Relaxed structures from a DFT study of interstitial B in GeO2 (P42/mnm)

They can include metastable forms and reference structures, such as a clean host or a free molecule. Learned potentials proposed many of the starting structures, and made any amorphous part.

A periodic cell (BGe32O64, charge +3), relaxed in r2SCAN:
97
Lattice="0 8.8233 -5.7402 8.8233 0 -5.7402 -8.8233 0 -5.7402" pbc="T T T"
O 1.092 8.097 -15.836
O -1.275 7.473 -14.387
O 1.313 5.73 -14.307
O -3.525 7.934 -12.961
O 0.85 3.481 -12.882
O -0.851 5.25 -12.925
Ge -2.152 6.607 -12.926
Ge 2.201 6.614 -12.887
O 5.279 7.949 -12.902
O 0.874 7.995 -12.934
Ge 8.619 8.813 -11.559
O 3.054 3.037 -11.462
O -1.363 3.054 -11.489
Ge -4.39 4.409 -11.49
Ge -0.027 4.419 -11.491
Ge 4.424 4.432 -11.473
O -3.052 5.773 -11.489
O 1.333 5.754 -11.478
O -1.349 7.492 -11.489
O 3.062 7.473 -11.475
Ge 4.402 8.815 -11.479
O -5.892 7.713 -11.433
O -0.832 0.853 -10.066
Ge -2.228 2.222 -10.054
O 0.814 3.56 -10.057
O -5.23 5.267 -10.057
Ge -2.188 6.604 -10.054
O -3.584 7.974 -10.065
O 0.851 7.966 -10.053
Ge 2.192 2.41 -9.969
O -3.551 3.557 -10.048
O 5.256 3.568 -10.038
O -0.865 5.269 -10.048
O 3.536 5.272 -10.039
Ge -6.608 6.417 -9.97
Ge 2.193 6.625 -10.049
Ge 6.61 6.595 -10.038
O 5.273 7.954 -10.049
Ge -0.013 0.063 -8.577
O -3.047 1.343 -8.617
O 1.336 1.408 -8.614
O 5.683 1.354 -8.646
O -5.745 3.078 -8.625
O -1.342 3.065 -8.623
O 3.095 3.098 -8.566
O 7.45 3.056 -8.603
Ge -4.384 4.399 -8.596
Ge -0.031 4.426 -8.597
Ge 4.423 4.471 -8.602
O 1.33 5.748 -8.625
O -3.074 5.76 -8.623
O 5.78 5.771 -8.603
O -5.751 7.418 -8.614
O -1.37 7.484 -8.618
O 3.033 7.496 -8.594
Ge -4.402 8.763 -8.576
Ge 4.415 8.822 -8.64
O 3.534 0.832 -7.193
O -5.213 0.871 -7.174
O -0.872 0.877 -7.163
Ge -6.559 2.219 -7.212
Ge -2.195 2.236 -7.191
Ge 6.559 2.221 -7.185
O -3.556 3.546 -7.164
O 0.862 3.574 -7.17
O 5.258 3.578 -7.184
O -5.278 5.252 -7.17
O -0.86 5.28 -7.165
Ge -2.221 6.588 -7.192
Ge 2.143 6.608 -7.21
O 0.795 7.955 -7.174
Ge 2.207 2.213 -7.147
O 3.557 5.346 -7.141
Ge -4.212 0.013 -5.817
Ge 0.005 0.011 -5.74
O -7.348 1.113 -5.694
O 5.756 1.333 -5.749
O -3.06 1.39 -5.73
O 1.346 1.353 -5.735
O -1.352 3.071 -5.74
O 3.074 3.072 -5.738
Ge -0.017 4.393 -5.733
O -3.064 5.756 -5.74
O 1.353 5.788 -5.722
O -1.356 7.436 -5.731
B -6.62 0.002 -5.025
O -5.508 0.729 -4.358
O -0.866 0.873 -4.31
O 3.556 0.86 -4.312
Ge -2.203 2.232 -4.298
Ge 2.214 2.201 -4.309
O 0.871 3.554 -4.299
O -0.849 5.259 -4.299
Ge -0.008 0.004 -2.901
O 1.373 1.331 -2.854
Ge -0.017 4.358 -2.863
O -0.892 0.893 -1.482

A periodic cell (BGe32O64, charge +1), relaxed in r2SCAN:
97
Lattice="0 8.8233 -5.7402 8.8233 0 -5.7402 -8.8233 0 -5.7402" pbc="T T T"
O 1.17 8.319 -15.793
O 1.314 5.815 -14.375
O -1.266 7.469 -14.404
O -3.479 7.951 -12.984
O 0.856 3.529 -12.888
O -0.859 5.263 -12.939
Ge -2.157 6.621 -12.933
Ge 2.192 6.622 -12.914
O 0.866 7.995 -12.917
O 5.286 7.976 -12.91
Ge -4.298 8.738 -11.559
O -1.344 3.064 -11.492
O 3.027 3.081 -11.467
Ge -4.391 4.411 -11.485
Ge 4.384 4.407 -11.479
Ge -0.043 4.456 -11.491
O -3.067 5.77 -11.505
O 1.323 5.772 -11.488
O 5.727 5.768 -11.478
O -5.711 7.414 -11.534
O -1.321 7.445 -11.485
O 7.475 7.446 -11.453
O 3.066 7.465 -11.483
B 2.051 0.678 -10.476
O -0.805 0.877 -10.088
Ge -2.202 2.225 -10.052
Ge -6.531 6.564 -10.051
O -3.506 7.945 -10.059
O 0.855 7.959 -10.052
O 5.276 7.965 -10.064
O -3.532 3.565 -10.045
O 5.258 3.567 -10.039
O 0.761 3.677 -10.019
O -5.258 5.237 -10.047
O -0.912 5.282 -10.037
O 3.525 5.256 -10.033
Ge -2.208 6.606 -10.05
Ge 2.198 6.623 -10.046
Ge 6.596 6.599 -10.042
Ge 2.055 2.497 -9.858
O -3.041 1.347 -8.641
O 5.688 1.361 -8.638
O -5.744 3.064 -8.61
O -1.341 3.062 -8.588
Ge -4.399 4.404 -8.601
Ge 4.424 4.438 -8.6
Ge -0.067 4.471 -8.557
O -3.091 5.757 -8.607
O 1.336 5.753 -8.621
O 5.763 5.776 -8.605
O -5.713 7.432 -8.607
O -1.376 7.47 -8.612
O 3.059 7.477 -8.609
Ge -4.39 8.78 -8.618
Ge -0.004 8.806 -8.633
Ge -0.032 0.099 -8.546
O 3.082 3.084 -8.51
O 1.099 1.527 -8.312
O 3.519 0.832 -7.202
O -5.169 0.867 -7.208
Ge -6.556 2.205 -7.182
Ge -2.23 2.208 -7.168
Ge 6.587 2.211 -7.186
O -3.562 3.549 -7.165
O 5.28 3.565 -7.177
O -5.295 5.26 -7.183
O 3.537 5.257 -7.166
Ge -2.238 6.611 -7.183
Ge 2.181 6.597 -7.187
O 0.734 7.827 -7.226
O -0.99 0.789 -7.117
Ge 2.183 2.222 -7.073
O 0.886 3.676 -7.119
O -0.906 5.289 -7.137
O -7.33 0.95 -6.043
Ge 4.395 0.004 -5.755
Ge -0.115 8.784 -5.837
Ge -0.012 -0.001 -5.728
O 5.756 1.349 -5.747
O -3.099 1.362 -5.722
O 1.316 1.36 -5.671
O -1.345 3.054 -5.737
O 3.086 3.05 -5.697
Ge -0.019 4.426 -5.705
O 1.294 5.837 -5.686
O -5.338 0.589 -4.45
O -0.887 0.842 -4.297
O 3.55 0.853 -4.319
Ge -2.216 2.211 -4.309
Ge 2.2 2.196 -4.272
O 0.874 3.569 -4.285
O -0.894 5.242 -4.285
Ge 4.421 0 -2.907
O 1.357 1.335 -2.858
O -1.357 3.046 -2.87
Ge 0.008 4.388 -2.866
O -0.902 0.858 -1.478

A periodic cell (BGe32O64, charge -1), relaxed in r2SCAN:
97
Lattice="0 8.8233 -5.7402 8.8233 0 -5.7402 -8.8233 0 -5.7402" pbc="T T T"
O 0.738 7.752 -15.619
O -1.389 7.434 -14.305
O 3.072 7.49 -14.339
Ge -0.017 8.806 -14.293
O 0.934 3.653 -12.942
O -0.867 5.257 -12.903
Ge -2.213 6.61 -12.893
Ge 2.213 6.621 -12.909
O 0.839 7.931 -12.872
O -3.566 7.956 -12.902
O 5.279 7.96 -12.912
O -1.268 3 -11.473
Ge -4.393 4.43 -11.49
Ge 0.024 4.423 -11.48
Ge 4.435 4.434 -11.475
O 5.749 5.75 -11.479
O -3.055 5.768 -11.474
O 1.367 5.769 -11.469
O -1.346 7.477 -11.476
O 3.079 7.479 -11.475
O -5.823 7.554 -11.472
Ge -0.006 8.817 -11.453
O 7.394 7.394 -11.449
Ge 8.65 8.647 -11.395
B 1.149 1.153 -11.14
O -3.498 3.594 -10.071
O -5.229 5.325 -10.071
O -0.872 5.273 -10.053
O -3.55 7.951 -10.052
Ge -2.2 2.197 -10.024
Ge 2.224 2.223 -9.974
O 0.873 3.625 -10.022
O 5.289 3.568 -10.031
O 3.569 5.288 -10.032
Ge -6.626 6.622 -10.025
Ge -2.181 6.641 -10.045
Ge 2.211 6.631 -10.034
Ge 6.574 6.574 -9.997
O 0.853 7.954 -10.038
O 5.264 7.952 -10.031
O -1.071 0.737 -9.878
O -5.672 3.15 -8.761
Ge -4.4 0.016 -8.609
O -3.121 1.412 -8.588
O 5.741 1.379 -8.614
O -1.333 3.071 -8.598
O 3.071 3.07 -8.585
Ge -8.807 4.424 -8.61
Ge 0.002 4.434 -8.608
Ge 4.41 4.41 -8.599
Ge -4.349 4.473 -8.639
O -7.412 5.704 -8.588
O 1.379 5.74 -8.613
O 5.736 5.736 -8.58
O -3.05 5.773 -8.617
O -1.351 7.471 -8.622
O 3.054 7.511 -8.597
O 1.323 1.322 -8.489
Ge -6.388 2.436 -7.314
O -5.176 0.932 -7.201
O 3.573 0.863 -7.17
Ge -2.202 2.212 -7.168
Ge 2.196 2.196 -7.166
Ge 6.643 2.178 -7.172
O -3.539 3.577 -7.188
O 0.862 3.573 -7.17
O 5.293 3.558 -7.167
O -5.246 5.284 -7.188
O -0.863 5.278 -7.171
O 3.559 5.293 -7.167
Ge -2.208 6.615 -7.197
Ge 2.179 6.642 -7.172
O 0.747 7.828 -7.214
O -0.892 0.839 -7.131
O -7.502 1.332 -6.642
O 1.34 1.339 -5.768
O 3.079 3.079 -5.77
Ge -4.4 0.024 -5.74
Ge 4.424 0.004 -5.739
O -3.054 1.366 -5.728
O 5.755 1.361 -5.731
O -5.703 3.119 -5.747
O -1.345 3.079 -5.735
Ge 0.004 4.423 -5.738
O 1.361 5.755 -5.732
Ge 2.207 2.207 -4.391
O -5.198 0.872 -4.282
O -0.869 0.853 -4.298
O 3.582 0.871 -4.329
Ge -2.192 2.211 -4.294
O 0.871 3.581 -4.329
O -0.872 5.264 -4.291
O 1.393 1.39 -3.054
Ge -4.388 0.001 -2.867
O -1.312 3.053 -2.857
Ge 0.061 0.061 -2.84
O -0.997 0.744 -1.474

A periodic cell (BGe32O64, atomic moments summing to 0.9 μB), relaxed in r2SCAN:
97
Lattice="0 8.8233 -5.7402 8.8233 0 -5.7402 -8.8233 0 -5.7402" pbc="T T T"
O 0.797 7.932 -15.773
O -1.327 7.459 -14.374
O 2.999 7.524 -14.351
Ge 4.385 8.813 -14.337
O -3.501 7.804 -13.146
Ge -2.158 6.522 -12.971
O 0.819 3.502 -12.909
O -0.809 5.283 -12.904
Ge 2.186 6.628 -12.904
O 0.798 7.94 -12.896
O 5.243 7.941 -12.905
O -1.381 3.089 -11.481
O 2.997 3.128 -11.48
Ge 0.001 4.387 -11.481
Ge 4.398 4.433 -11.481
O -3.039 5.742 -11.48
O 1.354 5.723 -11.481
O 3.026 7.508 -11.481
O 7.428 7.484 -11.481
O -1.537 7.614 -11.48
O -5.97 7.666 -11.48
Ge -3.614 8.595 -11.481
Ge 4.401 8.815 -11.481
Ge 8.742 8.769 -11.481
O -0.851 0.895 -10.058
O 0.818 3.502 -10.052
O 5.23 3.538 -10.053
O -0.809 5.284 -10.057
O -5.253 5.352 -10.054
Ge 2.186 6.628 -10.057
Ge 6.602 6.611 -10.052
O 0.798 7.939 -10.065
O 5.243 7.941 -10.057
Ge -2.244 2.206 -10.049
Ge 2.205 2.292 -9.991
O -3.584 3.553 -10.048
O 3.557 5.309 -10.038
Ge -2.158 6.523 -9.991
Ge -6.671 6.611 -10.018
O -3.501 7.804 -9.817
Ge -0.018 0.01 -8.607
O 1.342 1.348 -8.6
O -3.1 1.355 -8.575
O -5.761 3.101 -8.636
O -1.364 3.11 -8.638
O 3.061 3.101 -8.585
O 7.46 3.11 -8.583
Ge -4.417 4.433 -8.61
Ge 0.002 4.414 -8.592
Ge 4.406 4.433 -8.611
O -7.472 5.727 -8.589
O -3.002 5.659 -8.575
O 1.352 5.726 -8.632
O 5.821 5.658 -8.647
O -1.327 7.46 -8.588
O 2.998 7.525 -8.61
Ge 4.385 8.814 -8.625
O -0.866 0.9 -7.187
O 3.546 0.881 -7.181
Ge 2.196 2.208 -7.161
Ge 6.579 2.206 -7.173
Ge -6.618 2.291 -7.23
Ge -2.169 2.298 -7.195
O -3.594 3.538 -7.168
O 0.86 3.547 -7.177
O 5.239 3.552 -7.173
O -5.267 5.309 -7.183
O -0.829 5.306 -7.169
O 3.571 5.353 -7.166
Ge -2.222 6.611 -7.169
Ge 2.153 6.611 -7.203
O 0.797 7.932 -7.188
O -5.403 0.843 -7.044
Ge -0.012 0.039 -5.74
B -5.928 0.296 -5.739
O -7.282 1.11 -5.74
O 1.344 1.34 -5.741
O 5.744 1.332 -5.741
O -2.943 1.459 -5.741
O -1.322 3.146 -5.74
O 3.045 3.095 -5.74
Ge 0.018 4.434 -5.74
Ge 4.397 4.426 -5.741
O -3.058 5.733 -5.741
O 1.374 5.745 -5.74
O -5.403 0.842 -4.434
O -0.866 0.9 -4.293
O 3.546 0.881 -4.301
Ge 2.196 2.207 -4.319
Ge -2.17 2.297 -4.286
O 0.86 3.547 -4.304
O -0.829 5.305 -4.312
Ge -0.017 0.01 -2.875
O 1.343 1.347 -2.881
O -3.1 1.355 -2.907
Ge 0.002 4.414 -2.889
O -0.851 0.895 -1.423

A periodic cell (BGe78O156, charge +3), relaxed in r2SCAN:
235
Lattice="0 13.235 2.8701 -13.235 0 2.8701 8.8233 4.4117 11.4803" pbc="T T T"
O -5.27 0.863 1.438
O -0.829 0.853 1.421
Ge -2.236 2.239 1.435
O -0.868 5.275 1.437
O -11.76 1.11 2.919
O -3.051 1.347 2.866
O -7.459 1.392 2.88
O 1.336 1.406 2.863
O -10.177 3.035 2.887
O -5.757 3.074 2.867
O -1.344 3.061 2.867
Ge -8.796 4.443 2.87
Ge -4.418 4.428 2.87
Ge -0.031 4.441 2.89
O -7.47 5.774 2.876
O -3.07 5.758 2.868
O 1.344 5.76 2.867
O -5.756 7.483 2.872
O -1.356 7.465 2.871
Ge -0.03 8.796 2.869
O -3.066 10.162 2.87
O -1.363 11.842 2.883
O -9.919 0.731 4.255
Ge -6.588 2.232 4.318
Ge -2.221 2.223 4.313
Ge 2.206 2.209 4.34
O -12.421 3.571 4.294
O -7.968 3.557 4.304
O -3.564 3.554 4.301
O 0.862 3.562 4.299
O -9.693 5.254 4.308
O -5.275 5.269 4.311
O -0.87 5.275 4.317
Ge -11.033 6.625 4.305
Ge -6.6 6.628 4.306
Ge -2.222 6.61 4.307
Ge 2.21 6.614 4.307
O -7.966 7.974 4.291
O -3.547 7.965 4.304
O 0.869 7.984 4.303
O -9.68 9.74 4.339
O -5.249 9.677 4.313
O -0.855 9.681 4.305
Ge -6.582 10.995 4.297
Ge -2.233 11.003 4.321
O -3.55 12.376 4.308
O 1.096 12.505 4.256
Ge -11.046 2.412 4.377
O -7.535 1.349 5.704
O -1.349 3.07 5.74
O 3.076 3.06 5.745
Ge -4.408 4.414 5.742
Ge 0.004 4.411 5.744
O -7.468 5.779 5.737
O -3.07 5.756 5.743
O 1.348 5.765 5.736
O -10.169 7.481 5.738
O -5.755 7.483 5.743
O -1.358 7.465 5.738
O 3.066 7.487 5.736
Ge -8.793 8.795 5.726
Ge -4.397 8.807 5.746
O -7.471 10.174 5.742
O -5.775 11.899 5.739
O -1.29 11.888 5.708
Ge -4.405 13.24 5.741
Ge -8.618 13.252 5.67
O -10.13 3.073 5.778
O -5.767 3.06 5.752
Ge -8.786 4.447 5.75
Ge -0.034 8.788 5.751
O -11.881 10.2 5.754
O -3.053 10.173 5.757
O 1.307 10.165 5.776
O -10.299 12.125 5.789
Ge -0.022 13.297 5.782
B -11.029 13.235 6.458
Ge -6.632 2.196 7.176
Ge -2.207 2.206 7.172
O -3.557 3.549 7.171
O -7.957 3.559 7.175
O 0.864 3.552 7.172
O 5.274 3.555 7.176
O -9.673 5.278 7.176
O -5.271 5.267 7.173
O -0.855 5.269 7.173
O 3.555 5.272 7.172
Ge -6.599 6.618 7.183
Ge -2.206 6.603 7.18
Ge 2.207 6.616 7.174
O -7.952 7.962 7.176
O -3.544 7.957 7.179
O 0.854 7.96 7.177
O -9.634 9.667 7.162
O -5.252 9.674 7.175
O -0.862 9.678 7.178
O 3.55 9.679 7.166
Ge -11.011 10.823 7.244
Ge -6.584 11 7.176
Ge -2.187 11.036 7.183
Ge 2.205 11.028 7.207
O -7.993 12.382 7.159
O -3.541 12.38 7.167
O 0.875 12.408 7.157
O -5.272 14.094 7.174
O -0.867 14.111 7.194
O -5.763 3.057 8.606
O -1.348 3.068 8.606
O 3.069 3.066 8.615
Ge -8.815 4.418 8.615
Ge -4.415 4.402 8.601
Ge 0.005 4.409 8.602
Ge 4.413 4.414 8.608
O -3.065 5.747 8.61
O -7.469 5.764 8.611
O 1.35 5.755 8.609
O 5.759 5.764 8.61
O -5.75 7.479 8.614
O -1.347 7.47 8.609
O 3.064 7.478 8.607
Ge -8.789 8.794 8.629
Ge -4.393 8.817 8.615
Ge -0.003 8.817 8.615
Ge 4.4 8.831 8.611
O -7.476 10.176 8.605
O -3.056 10.172 8.611
O 1.337 10.179 8.615
O -10.16 11.832 8.601
O -5.767 11.889 8.602
O -1.337 11.891 8.61
O 3.062 11.893 8.615
Ge -4.406 13.232 8.61
Ge 0 13.237 8.627
Ge 4.407 13.235 8.623
O -3.069 14.584 8.609
O 1.345 14.582 8.617
Ge -8.8 13.172 8.65
O -3.554 3.547 10.039
O 0.855 3.542 10.041
O -5.262 5.273 10.039
O -0.858 5.269 10.038
O 3.561 5.272 10.047
Ge -6.61 6.616 10.046
Ge -2.204 6.609 10.032
Ge 2.206 6.616 10.036
Ge 6.582 6.654 10.037
O 0.864 7.967 10.047
O 5.257 7.979 10.05
O -5.254 9.674 10.044
O -0.858 9.684 10.046
O 3.546 9.694 10.041
Ge -6.596 11.01 10.049
Ge -2.206 11.026 10.05
O -3.557 12.372 10.045
O 5.265 12.373 10.046
O -9.7 14.063 10.023
O -5.29 14.084 10.034
O -0.861 14.096 10.05
O 3.547 14.093 10.046
O -3.544 7.949 10.054
O -7.955 7.964 10.06
Ge 2.2 11.034 10.052
O -7.957 12.358 10.063
O 0.859 12.378 10.05
Ge 2.208 15.443 10.055
Ge -4.414 4.407 11.449
Ge 0.004 4.412 11.446
Ge 8.617 4.395 11.412
Ge 4.407 4.41 11.478
O -3.033 5.737 11.502
O 1.357 5.756 11.484
O 5.778 5.75 11.483
O -5.755 7.478 11.482
O -1.33 7.48 11.463
O 3.068 7.49 11.466
O 7.474 7.474 11.482
Ge -4.399 8.807 11.48
Ge 0.012 8.84 11.476
Ge 4.399 8.849 11.478
O -7.474 10.164 11.478
O -3.057 10.152 11.49
O 1.345 10.178 11.489
O 5.761 10.169 11.474
O -5.758 11.882 11.479
O -1.349 11.887 11.483
O 3.06 11.893 11.482
Ge -4.417 13.235 11.476
Ge -0.003 13.239 11.483
Ge 4.402 13.232 11.478
O -7.492 14.582 11.473
O -3.071 14.581 11.473
O 1.347 14.582 11.483
O 5.753 14.572 11.466
O -5.277 5.309 12.879
O -0.8 5.281 12.923
Ge -2.144 6.638 12.876
Ge 2.233 6.65 12.893
O 0.851 7.962 12.92
O 5.256 7.977 12.912
O -5.266 9.674 12.901
O -0.864 9.672 12.925
O 3.545 9.694 12.917
Ge -6.626 11.033 12.908
Ge -2.207 11.036 12.916
Ge 2.203 11.047 12.916
Ge 6.603 11.031 12.91
O -3.557 12.374 12.913
O 0.849 12.383 12.921
O 5.27 12.376 12.912
O -5.282 14.09 12.91
O -0.863 14.107 12.92
O 3.558 14.093 12.917
O 7.969 14.097 12.917
Ge -6.62 15.443 12.908
Ge -2.208 15.442 12.897
Ge 2.211 15.435 12.913
Ge 6.588 15.411 12.894
O 5.281 16.788 12.919
O -3.552 7.907 12.952
Ge -4.44 8.855 14.336
O -5.761 11.878 14.348
Ge -4.43 13.222 14.339
Ge 4.414 13.228 14.347
Ge -0.009 13.254 14.348
O -3.082 14.575 14.33
O -3.066 10.169 14.352
O -1.353 11.901 14.36
O 1.353 14.577 14.352
O -5.765 16.299 14.354
O -1.378 16.317 14.369
O 3.072 16.294 14.35
Ge -2.267 15.419 15.743
O 0.866 16.748 15.748
O -3.552 12.391 15.788
O -3.611 16.774 15.795

A periodic cell (BGe78O156, charge +1), relaxed in r2SCAN:
235
Lattice="0 13.235 2.8701 -13.235 0 2.8701 8.8233 4.4117 11.4803" pbc="T T T"
O -5.261 0.854 1.44
O -0.867 0.855 1.449
Ge -2.201 2.212 1.439
O -0.854 5.269 1.429
O -7.476 1.349 2.862
O -3.06 1.351 2.871
O 1.343 1.35 2.869
O -5.745 3.061 2.869
O -1.338 3.068 2.871
Ge -4.404 4.414 2.864
Ge 0.003 4.417 2.867
O -3.058 5.758 2.872
O 1.353 5.761 2.868
O -5.756 7.476 2.877
O -1.341 7.474 2.876
Ge -4.41 8.813 2.882
Ge 0.005 8.82 2.877
O -3.072 10.156 2.887
O -1.354 11.866 2.891
Ge -0.01 13.235 2.897
O -9.692 0.865 4.294
Ge -11.037 2.204 4.298
Ge -6.618 2.202 4.293
Ge -2.202 2.207 4.303
Ge 2.199 2.21 4.299
O -12.366 3.558 4.303
O -7.966 3.552 4.297
O -3.548 3.554 4.298
O 0.862 3.558 4.302
O -9.689 5.265 4.295
O -5.277 5.269 4.292
O -0.852 5.275 4.306
Ge -11.025 6.62 4.302
Ge -6.619 6.62 4.309
Ge -2.203 6.61 4.311
Ge 2.212 6.617 4.303
O -7.956 7.973 4.307
O -3.542 7.957 4.315
O 0.863 7.958 4.311
O -9.677 9.685 4.298
O -5.266 9.669 4.317
O -0.857 9.671 4.315
Ge -6.602 11.019 4.309
Ge -2.203 11.02 4.32
O -3.546 12.371 4.314
O 0.858 12.376 4.315
O -5.77 3.047 5.723
O -10.172 3.064 5.733
O -1.344 3.071 5.742
O 3.068 3.061 5.736
Ge -8.828 4.409 5.73
Ge -4.42 4.412 5.713
Ge 0.004 4.418 5.733
O -7.501 5.774 5.73
O -3.064 5.761 5.74
O 1.36 5.758 5.742
O -10.165 7.476 5.737
O 3.084 7.475 5.733
Ge -8.82 8.824 5.739
Ge -4.392 8.809 5.745
Ge 0.01 8.822 5.745
O -11.872 10.149 5.747
O -7.483 10.178 5.739
O 1.345 10.177 5.742
O -10.176 11.895 5.735
O -5.762 11.894 5.739
Ge -8.828 13.243 5.736
Ge -4.404 13.235 5.744
Ge 0 13.236 5.749
O -5.738 7.459 5.753
O -1.336 7.469 5.762
O -3.06 10.165 5.752
O -1.338 11.877 5.753
Ge -6.64 2.189 7.149
O -3.601 3.467 7.124
O -5.37 5.182 7.136
O -5.289 9.701 7.147
O -7.965 3.55 7.169
O 0.87 3.549 7.163
O 5.263 3.53 7.173
O -9.671 5.271 7.174
O -0.842 5.273 7.187
O 3.573 5.267 7.17
Ge -6.627 6.605 7.169
Ge -2.18 6.619 7.188
Ge 2.232 6.624 7.167
O -7.961 7.968 7.178
O -3.517 8 7.222
O 0.896 7.978 7.168
O -9.684 9.687 7.168
O -0.87 9.652 7.195
O 3.551 9.693 7.173
Ge -11.034 11.03 7.171
Ge -2.201 11.029 7.183
Ge 2.207 11.039 7.169
Ge -6.639 11.059 7.168
O -7.981 12.388 7.17
O -3.551 12.372 7.178
O 0.863 12.381 7.18
O -5.267 14.094 7.172
O -0.853 14.096 7.18
O -3.245 5.665 8.352
Ge -4.481 4.278 8.526
O -5.812 3.038 8.63
O -1.356 3.105 8.613
O 3.068 3.063 8.611
Ge -8.823 4.403 8.606
Ge 0.057 4.404 8.596
Ge 4.419 4.401 8.608
O -7.446 5.742 8.633
O 5.791 5.743 8.587
O 1.397 5.756 8.6
O -5.761 7.485 8.597
O 3.101 7.476 8.602
Ge -8.828 8.844 8.601
Ge 0.046 8.838 8.612
Ge 4.41 8.849 8.615
Ge -4.479 8.921 8.59
O -7.491 10.194 8.601
O -3.077 10.191 8.623
O 1.357 10.189 8.609
O -10.175 11.893 8.604
O -5.774 11.911 8.603
O -1.339 11.888 8.615
O 3.063 11.893 8.611
Ge -8.845 13.246 8.601
Ge -4.409 13.241 8.607
Ge 0.004 13.24 8.612
Ge 4.386 13.238 8.609
O -7.492 14.574 8.596
O -3.043 14.564 8.603
O 1.349 14.585 8.611
O -1.191 7.384 8.727
O 0.87 3.533 10.043
O -3.563 3.58 10.045
O 3.582 5.268 10.042
O -5.076 5.404 10.045
O -0.681 5.353 10.043
Ge -3.214 6.343 10.045
Ge 2.253 6.62 10.043
Ge -6.653 6.677 10.045
B -1.321 6.678 10.042
O -7.964 7.998 10.043
O 0.937 7.996 10.045
O 5.282 7.975 10.04
O -3.71 8.075 10.047
O -0.841 9.684 10.047
O -5.335 9.752 10.047
Ge -2.194 11.037 10.049
Ge 2.21 11.04 10.048
Ge -6.653 11.076 10.044
O -7.989 12.391 10.042
O -3.552 12.387 10.048
O 0.863 12.382 10.047
O 5.258 12.391 10.049
O -9.697 14.097 10.041
O -5.272 14.103 10.047
Ge -2.194 15.433 10.039
Ge 2.214 15.436 10.043
Ge 6.612 6.608 10.053
O 3.551 9.689 10.052
O -0.85 14.099 10.054
O 3.553 14.096 10.052
O -1.194 7.388 11.363
Ge 0.056 4.402 11.491
Ge 4.421 4.406 11.491
O 1.393 5.756 11.484
O 5.741 5.777 11.492
O -5.762 7.487 11.494
O 3.098 7.473 11.483
O 7.501 7.463 11.471
Ge 0.045 8.838 11.479
Ge 4.424 8.829 11.481
Ge -4.479 8.922 11.504
O -7.491 10.198 11.49
O -3.079 10.195 11.475
O 1.354 10.191 11.486
O 5.754 10.185 11.483
O -5.775 11.913 11.49
O -1.34 11.891 11.485
O 3.065 11.892 11.486
Ge -4.411 13.239 11.481
Ge 0.01 13.238 11.485
Ge 4.4 13.225 11.494
O -7.495 14.566 11.465
O -3.061 14.597 11.486
O 1.354 14.583 11.479
O 5.744 14.564 11.499
Ge -4.48 4.278 11.565
O -3.249 5.669 11.738
O -0.849 5.274 12.897
Ge -2.182 6.623 12.901
Ge 2.229 6.622 12.917
O -3.519 8.006 12.873
O 0.891 7.98 12.921
O 5.29 7.978 12.914
O -5.289 9.706 12.947
O -0.873 9.656 12.898
O 3.556 9.684 12.915
Ge -2.202 11.033 12.915
Ge 2.214 11.031 12.925
Ge 6.623 11.03 12.922
Ge -6.638 11.06 12.925
O -3.552 12.386 12.917
O 0.867 12.382 12.917
O 5.268 12.37 12.925
O -5.274 14.099 12.918
O -0.848 14.105 12.916
O 3.553 14.088 12.926
O 7.967 14.099 12.918
Ge -6.669 15.383 12.917
Ge -2.19 15.449 12.914
Ge 2.218 15.43 12.92
Ge 6.601 15.42 12.945
O 5.277 16.782 12.919
O -5.371 5.181 12.955
O -3.072 5.768 14.349
O -1.342 7.473 14.328
Ge 0.006 8.825 14.344
O -3.064 10.178 14.346
O -1.339 11.887 14.346
O -3.061 14.596 14.344
O -5.81 16.272 14.332
O -1.358 16.339 14.344
Ge -4.393 8.817 14.352
O 1.339 10.182 14.35
O -5.766 11.903 14.357
Ge -4.408 13.237 14.354
Ge 0.01 13.235 14.35
O 1.354 14.582 14.355
O 3.071 16.297 14.353
O -3.549 12.38 15.784
Ge -2.196 15.43 15.789
O -3.601 16.703 15.837
O 0.865 16.782 15.794
